Relaxed structures: Cu2CdSiSe4

In Cu2CdSiSe4, every Cd atom was replaced by Ca or Mn. Each began in the structure of Cu2CdSiSe4, and the atoms and the lattice relaxed within its symmetry.

Cu2CdSiSe4 (I-42m), relaxed in HSE06 (our DFT code):
{"group": "I-42m", "cell": {"a": 5.749, "c": 11.0}, "sites": [["Cd", "2a", 0, 0, 0], ["Cu", "4d", 0, 0.5, 0.25], ["Se", "8i", 0.222, 0.222, 0.629], ["Si", "2b", 0, 0, 0.5]]}

Cu2CdSiSe4 (I-42m), relaxed in optB88-vdW (VASP):
{"group": "I-42m", "cell": {"a": 5.793, "c": 11.009}, "sites": [["Cd", "2a", 0, 0, 0], ["Cu", "4d", 0, 0.5, 0.25], ["Se", "8i", 0.2235, 0.2235, 0.6319], ["Si", "2b", 0, 0, 0.5]]}

Cu2CdSiSe4 (I-42m), relaxed in LC-ωPBE (our DFT code):
{"group": "I-42m", "cell": {"a": 5.67, "c": 10.831}, "sites": [["Cd", "2a", 0, 0, 0], ["Cu", "4d", 0, 0.5, 0.25], ["Se", "8i", 0.2229, 0.2229, 0.6284], ["Si", "2b", 0, 0, 0.5]]}

Cu2CdSiSe4 (I-42m), relaxed in LDA (CP2K):
{"group": "I-42m", "cell": {"a": 5.644, "c": 10.815}, "sites": [["Cd", "2a", 0, 0, 0], ["Cu", "4d", 0, 0.5, 0.25], ["Se", "8i", 0.2251, 0.2251, 0.633], ["Si", "2b", 0, 0, 0.5]]}

Cu2CaSiSe4 (I-42m), relaxed in PBEsol (our DFT code):
{"group": "I-42m", "cell": {"a": 6.101, "c": 9.696}, "sites": [["Ca", "2a", 0, 0, 0], ["Cu", "4d", 0, 0.5, 0.25], ["Se", "8i", 0.2117, 0.2117, 0.6414], ["Si", "2b", 0, 0, 0.5]]}

Cu2CaSiSe4 (I-42m), relaxed in optB88-vdW (VASP):
{"group": "I-42m", "cell": {"a": 6.198, "c": 9.819}, "sites": [["Ca", "2a", 0, 0, 0], ["Cu", "4d", 0, 0.5, 0.25], ["Se", "8i", 0.2123, 0.2123, 0.6391], ["Si", "2b", 0, 0, 0.5]]}

Cu2CaSiSe4 (I-42m), relaxed in LC-ωPBE (our DFT code):
{"group": "I-42m", "cell": {"a": 6.16, "c": 9.538}, "sites": [["Ca", "2a", 0, 0, 0], ["Cu", "4d", 0, 0.5, 0.25], ["Se", "8i", 0.2081, 0.2081, 0.6384], ["Si", "2b", 0, 0, 0.5]]}

Cu2MnSiSe4 (I-42m), spin-polarized, relaxed in HSE06 (our DFT code):
{"group": "I-42m", "cell": {"a": 5.679, "c": 10.975}, "sites": [["Cu", "4d", 0, 0.5, 0.25], ["Mn", "2a", 0, 0, 0], ["Se", "8i", 0.2282, 0.2282, 0.6256], ["Si", "2b", 0, 0, 0.5]]}

Cu2MnSiSe4 (I-42m), spin-polarized, relaxed in optB88-vdW (VASP):
{"group": "I-42m", "cell": {"a": 5.663, "c": 11.015}, "sites": [["Cu", "4d", 0, 0.5, 0.25], ["Mn", "2a", 0, 0, 0], ["Se", "8i", 0.2346, 0.2346, 0.6261], ["Si", "2b", 0, 0, 0.5]]}

Cu2MnSiSe4 (I-42m), spin-polarized, relaxed in LC-ωPBE (our DFT code):
{"group": "I-42m", "cell": {"a": 5.617, "c": 10.797}, "sites": [["Cu", "4d", 0, 0.5, 0.25], ["Mn", "2a", 0, 0, 0], ["Se", "8i", 0.228, 0.228, 0.6256], ["Si", "2b", 0, 0, 0.5]]}

Cu2MnSiSe4 (I-42m), spin-polarized, relaxed in LDA (CP2K):
{"group": "I-42m", "cell": {"a": 5.54, "c": 10.753}, "sites": [["Cu", "4d", 0, 0.5, 0.25], ["Mn", "2a", 0, 0, 0], ["Se", "8i", 0.2358, 0.2358, 0.6273], ["Si", "2b", 0, 0, 0.5]]}

Cu2MnSiSe4 (I-42m), held on the lattice of Cu2CdSiSe4, spin-polarized, relaxed in HSE06 (our DFT code):
{"group": "I-42m", "cell": {"a": 5.749, "c": 11.0}, "sites": [["Cu", "4d", 0, 0.5, 0.25], ["Mn", "2a", 0, 0, 0], ["Se", "8i", 0.2274, 0.2274, 0.6253], ["Si", "2b", 0, 0, 0.5]]}

Cu2MnSiSe4 (I-42m), held on the lattice of Cu2CdSiSe4, spin-polarized, relaxed in PBEsol (our DFT code):
{"group": "I-42m", "cell": {"a": 5.688, "c": 10.837}, "sites": [["Cu", "4d", 0, 0.5, 0.25], ["Mn", "2a", 0, 0, 0], ["Se", "8i", 0.2338, 0.2338, 0.6276], ["Si", "2b", 0, 0, 0.5]]}

Cu2MnSiSe4 (I-42m), held on the lattice of Cu2CdSiSe4, spin-polarized, relaxed in r2SCAN (our DFT code):
{"group": "I-42m", "cell": {"a": 5.734, "c": 10.894}, "sites": [["Cu", "4d", 0, 0.5, 0.25], ["Mn", "2a", 0, 0, 0], ["Se", "8i", 0.2299, 0.2299, 0.6269], ["Si", "2b", 0, 0, 0.5]]}

Cu2MnSiSe4 (I-42m), held on the lattice of Cu2CdSiSe4, spin-polarized, relaxed in optB88-vdW (VASP):
{"group": "I-42m", "cell": {"a": 5.793, "c": 11.009}, "sites": [["Cu", "4d", 0, 0.5, 0.25], ["Mn", "2a", 0, 0, 0], ["Se", "8i", 0.2332, 0.2332, 0.6261], ["Si", "2b", 0, 0, 0.5]]}

Cu2MnSiSe4 (I-42m), held on the lattice of Cu2CdSiSe4, spin-polarized, relaxed in LC-ωPBE (our DFT code):
{"group": "I-42m", "cell": {"a": 5.67, "c": 10.832}, "sites": [["Cu", "4d", 0, 0.5, 0.25], ["Mn", "2a", 0, 0, 0], ["Se", "8i", 0.2272, 0.2272, 0.6253], ["Si", "2b", 0, 0, 0.5]]}
